Relaxed structures: NbAu

In NbAu, every Nb atom was replaced by Ti, Mo or Ta. Each began in the structure of NbAu, and the atoms and the lattice relaxed within its symmetry.

NbAu (Cmme), relaxed in PBEsol (VASP):
{"group": "Cmme", "cell": {"a": 3.668, "b": 4.232, "c": 8.819}, "sites": [["Au", "4g", 0, 0.25, 0.371], ["Nb", "4g", 0, 0.25, 0.8719]]}

NbAu (Cmme), relaxed in LDA (GPAW):
{"group": "Cmme", "cell": {"a": 3.625, "b": 4.227, "c": 8.803}, "sites": [["Au", "4g", 0, 0.25, 0.37], ["Nb", "4g", 0, 0.25, 0.8728]]}

NbAu (Cmme), relaxed in vdW-DF3-opt1 (Quantum ESPRESSO):
{"group": "Cmme", "cell": {"a": 3.64, "b": 4.29, "c": 8.894}, "sites": [["Au", "4g", 0, 0.25, 0.3703], ["Nb", "4g", 0, 0.25, 0.8732]]}

NbAu (Cmme), relaxed in BLYP (SIESTA):
{"group": "Cmme", "cell": {"a": 3.649, "b": 4.52, "c": 9.19}, "sites": [["Au", "4g", 0, 0.25, 0.3676], ["Nb", "4g", 0, 0.25, 0.8774]]}

TiAu (P4/nmm), relaxed in vdW-DF3-opt1 (Quantum ESPRESSO):
{"group": "P4/nmm", "origin": 2, "cell": {"a": 3.313, "c": 6.04}, "sites": [["Au", "2c", 0.25, 0.25, 0.6404], ["Ti", "2c", 0.25, 0.25, 0.1345]]}

TiAu (P4/nmm), relaxed in BLYP (SIESTA):
{"group": "P4/nmm", "origin": 2, "cell": {"a": 3.37, "c": 6.339}, "sites": [["Au", "2c", 0.25, 0.25, 0.6448], ["Ti", "2c", 0.25, 0.25, 0.131]]}

MoAu (Cmme), unstable to distortion according to a learned potential, relaxed in PBEsol (VASP):
{"group": "Cmme", "cell": {"a": 3.257, "b": 4.368, "c": 9.093}, "sites": [["Au", "4g", 0, 0.25, 0.3679], ["Mo", "4g", 0, 0.25, 0.8836]]}

MoAu (Cmme), unstable to distortion according to a learned potential, relaxed in LDA (GPAW):
{"group": "Cmme", "cell": {"a": 3.236, "b": 4.365, "c": 9.039}, "sites": [["Au", "4g", 0, 0.25, 0.367], ["Mo", "4g", 0, 0.25, 0.8848]]}

MoAu (Cmme), unstable to distortion according to a learned potential, relaxed in vdW-DF3-opt1 (Quantum ESPRESSO):
{"group": "Cmme", "cell": {"a": 3.255, "b": 4.409, "c": 9.132}, "sites": [["Au", "4g", 0, 0.25, 0.3673], ["Mo", "4g", 0, 0.25, 0.885]]}

MoAu (Cmme), unstable to distortion according to a learned potential, relaxed in BLYP (SIESTA):
{"group": "Cmme", "cell": {"a": 3.29, "b": 4.669, "c": 9.423}, "sites": [["Au", "4g", 0, 0.25, 0.3655], ["Mo", "4g", 0, 0.25, 0.8923]]}

TaAu (P4/nmm), relaxed in PBEsol (VASP):
{"group": "P4/nmm", "origin": 2, "cell": {"a": 2.859, "c": 8.427}, "sites": [["Au", "2c", 0.25, 0.25, 0.6287], ["Ta", "2c", 0.25, 0.25, 0.1309]]}

TaAu (started in P4/nmm), relaxed in LDA (GPAW):
{"group": "Cmme", "cell": {"a": 4.016, "b": 4.022, "c": 8.396}, "sites": [["Au", "4g", 0, 0.25, 0.3705], ["Ta", "4g", 0, 0.25, 0.8697]]}

MoAu (Cmme), held on the lattice of NbAu, relaxed in PBEsol (VASP):
{"group": "Cmme", "cell": {"a": 3.668, "b": 4.232, "c": 8.819}, "sites": [["Au", "4g", 0, 0.25, 0.3657], ["Mo", "4g", 0, 0.25, 0.8771]]}

MoAu (Cmme), held on the lattice of NbAu, relaxed in LDA (GPAW):
{"group": "Cmme", "cell": {"a": 3.626, "b": 4.225, "c": 8.802}, "sites": [["Au", "4g", 0, 0.25, 0.3649], ["Mo", "4g", 0, 0.25, 0.8786]]}

MoAu (Cmme), held on the lattice of NbAu, relaxed in vdW-DF3-opt1 (Quantum ESPRESSO):
{"group": "Cmme", "cell": {"a": 3.64, "b": 4.29, "c": 8.894}, "sites": [["Au", "4g", 0, 0.25, 0.3651], ["Mo", "4g", 0, 0.25, 0.8796]]}

MoAu (Cmme), held on the lattice of NbAu, relaxed in BLYP (SIESTA):
{"group": "Cmme", "cell": {"a": 3.648, "b": 4.52, "c": 9.191}, "sites": [["Au", "4g", 0, 0.25, 0.3634], ["Mo", "4g", 0, 0.25, 0.8914]]}
